Relaxed structures: Fe3C

One point defect at a time was put into Fe3C: C vacancy; Fe vacancy; C interstitial. The perfect cell has 24 atoms. Its lattice was held, and the atoms relaxed.

Fe3C (P6322), spin-polarized, relaxed in r2SCAN:
{"group": "P6_322", "cell": {"a": 4.665, "c": 4.32}, "sites": [["C", "2c", "1/3", "2/3", 0.25], ["Fe", "6g", 0, 0.3165, 0]]}

A neutral C vacancy in Fe3C (P6322), 24-atom cell, spin-polarized, relaxed in r2SCAN:
{"group": "R32", "cell": {"a": 8.08, "c": 12.961}, "sites": [["C", "6c", 0, 0, 0.1683], ["C", "9d", 0, 0.3354, 0], ["Fe", "18f", 0.1008, 0.8752, 0.2529], ["Fe", "18f", 0.1041, 0.8835, 0.5789], ["Fe", "18f", 0.1055, 0.5587, 0.583]]}

A neutral C vacancy in Fe3C (P6322), 24-atom cell, spin-polarized, relaxed in PBEsol:
{"group": "R32", "cell": {"a": 7.918, "c": 12.748}, "sites": [["C", "6c", 0, 0, 0.1658], ["C", "9d", 0, 0.336, 0], ["Fe", "18f", 0.1049, 0.5608, 0.9155], ["Fe", "18f", 0.1058, 0.5609, 0.5851], ["Fe", "18f", 0.1068, 0.8896, 0.5807]]}

A neutral Fe vacancy in Fe3C (P6322), 24-atom cell, spin-polarized, relaxed in r2SCAN:
23
Lattice="4.6652 0 4.3202 -2.3326 4.0401 4.3202 -2.3326 -4.0401 4.3202" pbc="T T T"
Fe -0.705 -1.32 4.268
Fe -0.731 1.375 4.313
Fe 1.445 -0.001 4.372
C -2.282 -1.368 5.377
C 2.326 -1.373 5.424
C -0.031 2.749 5.402
Fe 0.77 -1.318 6.521
Fe -1.451 0.005 6.473
Fe 3.195 0.003 6.474
Fe 0.722 1.29 6.497
Fe -1.58 2.796 6.468
Fe -1.631 -2.744 6.556
C 2.362 1.4 7.531
C -0.03 -2.706 7.575
C -2.323 1.304 7.555
Fe 1.592 -2.727 8.582
Fe 1.532 -0.009 8.592
Fe -0.787 -1.268 8.659
Fe -0.781 1.234 8.676
Fe 1.574 2.708 8.687
Fe 0.709 -1.263 10.676
Fe -1.5 -0.013 10.819
Fe 0.777 1.246 10.829

A neutral Fe vacancy in Fe3C (P6322), 24-atom cell, spin-polarized, relaxed in PBEsol:
23
Lattice="4.5715 0 4.2494 -2.2857 3.959 4.2494 -2.2857 -3.959 4.2494" pbc="T T T"
Fe -0.704 -1.287 4.232
Fe 1.471 -0.013 4.274
Fe -0.716 1.302 4.251
C 2.288 -1.354 5.335
C -2.257 -1.33 5.304
C -0.037 2.701 5.277
Fe 0.729 -1.27 6.383
Fe -1.457 0.029 6.352
Fe 3.108 -0.007 6.387
Fe 0.726 1.286 6.367
Fe -1.555 2.706 6.35
Fe -1.589 -2.664 6.453
C -0.004 -2.648 7.444
C 2.304 1.355 7.427
C -2.293 1.276 7.454
Fe 1.561 -2.701 8.482
Fe -0.74 -1.265 8.534
Fe 1.503 0.002 8.475
Fe -0.738 1.247 8.484
Fe 1.543 2.683 8.516
Fe 0.71 -1.263 10.542
Fe -1.488 -0.013 10.621
Fe 0.745 1.226 10.658

A neutral C interstitial in Fe3C (P6322), 24-atom cell, spin-polarized, relaxed in r2SCAN (doubtful: the cell's symmetry or starting geometry may have kept it from a lower structure):
{"group": "R32", "cell": {"a": 8.08, "c": 12.961}, "sites": [["C", "3a", 0, 0, 0], ["C", "3b", 0, 0, 0.5], ["C", "6c", 0, 0, 0.3182], ["C", "9e", 0, 0.662, 0.5], ["Fe", "18f", 0.0991, 0.5326, 0.9136], ["Fe", "18f", 0.1045, 0.5463, 0.5853], ["Fe", "18f", 0.1074, 0.8862, 0.5871]]}

A neutral C interstitial in Fe3C (P6322), 24-atom cell, spin-polarized, relaxed in PBEsol (doubtful: the cell's symmetry or starting geometry may have kept it from a lower structure):
{"group": "R32", "cell": {"a": 7.918, "c": 12.748}, "sites": [["C", "3a", 0, 0, 0], ["C", "3b", 0, 0, 0.5], ["C", "6c", 0, 0, 0.3211], ["C", "9e", 0, 0.661, 0.5], ["Fe", "18f", 0.103, 0.5409, 0.9142], ["Fe", "18f", 0.1043, 0.2255, 0.9166], ["Fe", "18f", 0.1091, 0.5546, 0.253]]}
